Mn2CrWO6 (R3)

This crystal was derived from Mn2FeWO6 (R3) by replacing Fe by Cr.

Method
VASP relaxed the cell in r2SCAN, with PBE PAW potentials (O, Cr, Mn_pv, W_sv), a 520 eV cutoff, Gaussian smearing of 0.1 eV. A copy was also relaxed with PBEsol (VASP) and the machine-learned potential SevenNet-0.

Computing times, on virtual CPUs of a shared AMD EPYC server
Method | k-points | One run
r2SCAN (VASP) | 8×8×8 | 7.2 min on 16 CPUs
PBEsol (VASP) | 8×8×8 | 3.3 min on 8 CPUs
SevenNet-0 | n/a | under 1 s on 1 CPU
One run is the wall time to compute the 10-atom cell from scratch, at fixed geometry with those k-points, plus any analysis of its bands, orbitals and charges, which differs between methods.

r2SCAN often misses the gap of magnetic compounds like this one. The formation energy's elemental references include antiferromagnetic fcc Mn. The density of states is a broadened average over interpolated bands, and can be 20% or more from the value at the Fermi level itself. Bulk Mn2CrWO6 was computed with one antiparallel order, which can lower its symmetry. At its relaxed geometry under PBEsol, the parallel order ends about 90 meV per magnetic atom higher, and no other order was tried.

Properties
Method | Formation energy (eV/atom) | Spin moment per atom (μB) | Volume per atom (Å³) | Density of states at E_F (states/eV per atom)
r2SCAN | −2.132 | 0.20 | 10.75 | 0.30
PBEsol | −1.746 | 0.24 | 10.44 | 0.45
SevenNet-0 | n/a | n/a | 11.47 | n/a

It has no band gap in r2SCAN.

Stability
At 0 K, SevenNet-0 finds a vibration that is very soft or unstable.

Structure
data_Mn2CrWO6
_symmetry_space_group_name_H-M 'R3'
_symmetry_Int_Tables_number 146
_cell_length_a 5.219
_cell_length_b 5.219
_cell_length_c 13.673
_cell_angle_alpha 90
_cell_angle_beta 90
_cell_angle_gamma 120
loop_
_atom_site_label
_atom_site_fract_x
_atom_site_fract_y
_atom_site_fract_z
O1 0.0546 0.3408 0.2887
O2 0.3194 0.2769 0.1218
Mn1 0 0 0.9954
Mn2 0 0 0.4931
Cr1 0 0 0.7121
W1 0 0 0.2127